Relaxed structures: B5N3As2

In B5N3As2, every As atom was replaced by P or Sb. Each began in the structure of B5N3As2, and the atoms and the lattice relaxed within its symmetry.

B5N3P2 (R3m), held on the lattice of B5N3As2, relaxed in PBEsol (VASP):
{"group": "R3m", "cell": {"a": 2.908, "c": 36.017}, "sites": [["B", "3a", 0, 0, 0.0122], ["B", "3a", 0, 0, 0.1886], ["B", "3a", 0, 0, 0.4048], ["B", "3a", 0, 0, 0.6005], ["B", "3a", 0, 0, 0.7967], ["N", "3a", 0, 0, 0.0567], ["N", "3a", 0, 0, 0.4486], ["N", "3a", 0, 0, 0.8406], ["P", "3a", 0, 0, 0.2453], ["P", "3a", 0, 0, 0.656]]}
